Relaxed structures: ZrB2

In ZrB2, one Zr atom in 8 was replaced by Mg or Fe. All runs used one cell of 24 atoms, in which the atoms and the lattice relaxed.

Mg substituting for Zr in ZrB2 (P6/mmm), 1 in 8, relaxed in r2SCAN:
{"group": "P6/mmm", "cell": {"a": 6.309, "c": 7.117}, "sites": [["B", "4h", "1/3", "2/3", 0.2512], ["B", "12o", 0.1662, 0.3324, 0.2489], ["Mg", "1a", 0, 0, 0], ["Zr", "1b", 0, 0, 0.5], ["Zr", "3f", 0, 0.5, 0], ["Zr", "3g", 0, 0.5, 0.5]]}

Mg substituting for Zr in ZrB2 (P6/mmm), 1 in 8, relaxed in PBEsol:
{"group": "P6/mmm", "cell": {"a": 6.284, "c": 7.033}, "sites": [["B", "4h", "1/3", "2/3", 0.2511], ["B", "12o", 0.1664, 0.3328, 0.2495], ["Mg", "1a", 0, 0, 0], ["Zr", "1b", 0, 0, 0.5], ["Zr", "3f", 0, 0.5, 0], ["Zr", "3g", 0, 0.5, 0.5]]}

Mg substituting for Zr in ZrB2 (P6/mmm), 1 in 8, relaxed in HSE06:
{"group": "P6/mmm", "cell": {"a": 6.294, "c": 7.065}, "sites": [["B", "4h", "1/3", "2/3", 0.2514], ["B", "12o", 0.1664, 0.3327, 0.2493], ["Mg", "1a", 0, 0, 0], ["Zr", "1b", 0, 0, 0.5], ["Zr", "3f", 0, 0.5, 0], ["Zr", "3g", 0, 0.5, 0.5]]}

Fe substituting for Zr in ZrB2 (P6/mmm), 1 in 8, spin-polarized, relaxed in r2SCAN:
{"group": "P6/mmm", "cell": {"a": 6.282, "c": 7.087}, "sites": [["B", "4h", "1/3", "2/3", 0.2494], ["B", "12o", 0.1656, 0.3311, 0.2477], ["Fe", "1a", 0, 0, 0], ["Zr", "1b", 0, 0, 0.5], ["Zr", "3f", 0, 0.5, 0], ["Zr", "3g", 0, 0.5, 0.5]]}

Fe substituting for Zr in ZrB2 (P6/mmm), 1 in 8, spin-polarized, relaxed in PBEsol:
{"group": "P6/mmm", "cell": {"a": 6.259, "c": 6.963}, "sites": [["B", "4h", "1/3", "2/3", 0.2486], ["B", "12o", 0.1656, 0.3311, 0.2472], ["Fe", "1a", 0, 0, 0], ["Zr", "1b", 0, 0, 0.5], ["Zr", "3f", 0, 0.5, 0], ["Zr", "3g", 0, 0.5, 0.5]]}

Fe substituting for Zr in ZrB2 (P6/mmm), 1 in 8, spin-polarized, relaxed in HSE06:
{"group": "P6/mmm", "cell": {"a": 6.269, "c": 7.04}, "sites": [["B", "4h", "1/3", "2/3", 0.2496], ["B", "12o", 0.1657, 0.3314, 0.248], ["Fe", "1a", 0, 0, 0], ["Zr", "1b", 0, 0, 0.5], ["Zr", "3f", 0, 0.5, 0], ["Zr", "3g", 0, 0.5, 0.5]]}
